MgZnSn2Sb4 (I-4)

This crystal was modelled from MgZnGe2Sb4 (I-4; itself made from ZnSnP2 by substitution) by replacing Ge by Sn.

PBEsol: plane-wave DFT (VASP), gave the structure
MACE-MPA-0: machine-learned potential, relaxed for itself

Computing times, on virtual CPUs of a shared server
Method | k-points | One run
PBEsol (VASP) | 8×8×8 | 4 min on 6 CPUs
MACE-MPA-0 | n/a | under 1 s on 1 CPU
One run is the wall time to compute the 8-atom cell from scratch, at fixed geometry with those k-points, plus any analysis of its bands, orbitals and charges, which differs between methods.

data_MgZnSn2Sb4
_symmetry_space_group_name_H-M 'I-4'
_symmetry_Int_Tables_number 82
_cell_length_a 6.391
_cell_length_b 6.391
_cell_length_c 12.816
_cell_angle_alpha 90
_cell_angle_beta 90
_cell_angle_gamma 90
loop_
_atom_site_label
_atom_site_fract_x
_atom_site_fract_y
_atom_site_fract_z
Mg1 0 0 0
Zn1 0.5 0 0.25
Sn1 0 0.5 0.25
Sn2 0 0 0.5
Sb1 0.2612 0.2347 0.1295

Mg has 4 Sb at 2.79 Å; Zn has 4 Sb at 2.64 Å; Sn has 4 Sb at 2.82 to 2.84 Å.

At 0 K, MACE-MPA-0 finds no imaginary vibration in a supercell of 64 atoms.

Property | PBEsol | MACE-MPA-0
Formation energy (eV/atom) | −0.050 | −0.089
Volume per atom (Å³) | 32.72 | 33.75
Bulk modulus (GPa) | n/a | 43

It has no band gap in PBEsol.